Hf5MoC6 (C2/m)

Hf5MoC6 was modelled from Hf5TaC6 (C2/m) by replacing Ta by Mo.

We optimised the atoms and lattice with plane-wave r2SCAN in VASP, keeping the symmetry. For comparison we relaxed it with PBEsol (Quantum ESPRESSO) and the machine-learned potential PET-OMAD-S.

Computing times, on virtual CPUs of a shared Intel Xeon server
Method | k-points | One run
r2SCAN (VASP) | 7×7×6 | not given
r2SCAN (GPAW) | 7×7×6 | 7.3 min on 8 CPUs
PBEsol (Quantum ESPRESSO) | 7×7×6 | not given
MVS (VASP) | 7×7×6 | not given
PET-OMAD-S | n/a | under 1 s on 1 CPU
PBEsol+DMFT (w2dynamics) | 8×8×6 | not given
One run is the wall time to compute the 12-atom cell from scratch, at fixed geometry with those k-points, plus any analysis of its bands, orbitals and charges, which differs between methods. DMFT's k-points and times are for primitive cells, which can have fewer atoms, and one run covers its bands and all the iterations of its loop.

The formation energy's elemental references include diamond-cubic C. The density of states is a broadened average over interpolated bands, and can be 20% or more from the value at the Fermi level itself.

The crystal is monoclinic (C2/m). Its primitive cell in extended XYZ format, in Å:
12
Lattice="2.8033 -4.8564 0.0009 2.8033 4.8564 0.0009 -1.8688 0 5.2905" pbc="T T T"
C 0.028 0 3.954
C 3.71 0 1.338
C 2.791 -1.597 3.944
C 0.947 1.597 1.348
C 0.947 -1.597 1.348
C 2.791 1.597 3.944
Hf 0 0 0
Hf 2.803 -1.624 0.001
Hf 2.803 1.624 0.001
Hf 1.869 -3.238 2.646
Hf 1.869 3.238 2.646
Mo 1.869 0 2.646

Property | Method and value
Formation energy (eV/atom) | r2SCAN gives −0.983, PBEsol gives −0.855, PET-OMAD-S gives −0.857
Volume per atom (Å³) | r2SCAN gives 12.01, PBEsol gives 11.81, PET-OMAD-S gives 11.81
Bulk modulus (GPa) | PET-OMAD-S gives 246
Density of states within 0.4 eV of E_F (states/eV per atom) | r2SCAN gives 0.28, PBEsol gives 0.29

It has no band gap in r2SCAN, and the states at the Fermi level are mainly Mo d and Hf d. Dynamical mean-field theory (PBEsol+DMFT in w2dynamics; U = 3.2 eV and J = 0.53 eV on Mo d) describes the paramagnet at 600 K. Such results depend on U and J. The paramagnet is a Fermi liquid. It has a mass enhancement of 1.1 and no large unscreened d moment.

At 0 K, PET-OMAD-S finds no imaginary vibration at the zone centre.